Relaxed structures: HfZrGe2O8

One point defect at a time was put into HfZrGe2O8: Ge vacancy (site 1 of 2); Ge vacancy (site 2 of 2); Zr-on-Ge antisite (site 2 of 2). The perfect cell has 24 atoms. Its lattice was held, and the atoms relaxed.

A neutral Ge vacancy (site 1 of 2) in HfZrGe2O8 (I-4), 24-atom cell, spin-polarized, relaxed in PBE (GPAW):
23
Lattice="2.4557 -2.4557 5.3237 -2.4557 2.4557 5.3237 -4.9115 -4.9115 0" pbc="T T T"
O -3.537 -4.019 0.906
O -1.22 -0.78 0.895
Zr -2.456 0 2.689
O -0.811 -1.136 3.562
O -3.945 -3.877 3.679
O -3.225 -6.134 4.401
O -1.686 -3.689 4.401
O -3.357 -1.084 4.445
O -1.555 1.084 4.445
Hf -0.032 -4.853 5.322
Ge -7.228 -2.469 5.318
Ge -2.595 -2.442 5.318
Hf 0.032 -0.059 5.322
O -3.831 -3.349 6.229
O -1.235 -1.676 6.219
O -3.866 -5.898 6.993
O -1.045 -3.925 6.993
O -3.783 -0.814 7.073
O -1.128 0.814 7.073
Zr -4.911 -2.456 7.963
Ge -2.456 0 7.972
O -1.645 -1.32 8.886
O -3.422 -3.49 9.003

A neutral Ge vacancy (site 2 of 2) in HfZrGe2O8 (I-4), 24-atom cell, spin-polarized, relaxed in PBE (GPAW):
23
Lattice="2.4557 -2.4557 5.3237 -2.4557 2.4557 5.3237 -4.9115 -4.9115 0" pbc="T T T"
O -3.506 -3.931 0.988
O -1.405 -0.981 0.988
Zr -2.496 -4.854 2.663
Zr -2.415 -0.058 2.663
O -4.158 -3.69 3.594
O -0.754 -1.221 3.594
O -3.418 -5.95 4.313
O -1.493 1.038 4.313
O -1.639 -3.773 4.427
O -3.273 -1.138 4.427
Ge -2.456 -2.456 5.338
Hf 0 0 5.354
O -3.78 -3.277 6.233
O -1.132 -1.634 6.233
O -3.834 -5.797 7.078
O -1.229 -4.147 7.082
O -3.683 -0.764 7.082
O -1.078 0.885 7.078
Ge -2.594 -4.895 7.99
Ge -2.318 -0.017 7.99
O -3.35 -3.534 8.866
O -1.561 -1.378 8.866
Hf -2.456 -2.456 10.61

A neutral Zr-on-Ge antisite (site 2 of 2) in HfZrGe2O8 (I-4), 24-atom cell, relaxed in PBE (GPAW):
24
Lattice="2.4557 -2.4557 5.3237 -2.4557 2.4557 5.3237 -4.9115 -4.9115 0" pbc="T T T"
Hf -2.456 -2.456 0.041
O -3.455 -3.986 0.95
O -1.456 -0.925 0.95
Zr -2.463 -4.848 2.667
Zr -2.448 -0.064 2.667
O -4.035 -3.706 3.545
O -0.876 -1.205 3.545
O -3.38 -5.92 4.345
O -1.532 1.008 4.345
O -1.575 -3.779 4.461
O -3.336 -1.133 4.461
Ge -2.456 -2.456 5.345
Hf 0 0 5.276
O -3.769 -3.344 6.218
O -1.142 -1.567 6.218
O -3.698 -5.861 7.015
O -1.213 0.95 7.015
O -1.221 -4.017 7.119
O -3.69 -0.895 7.119
Ge -2.501 -4.912 7.979
Ge -2.41 0 7.979
O -3.42 -3.693 8.936
O -1.492 -1.219 8.936
Zr 0 0 10.634
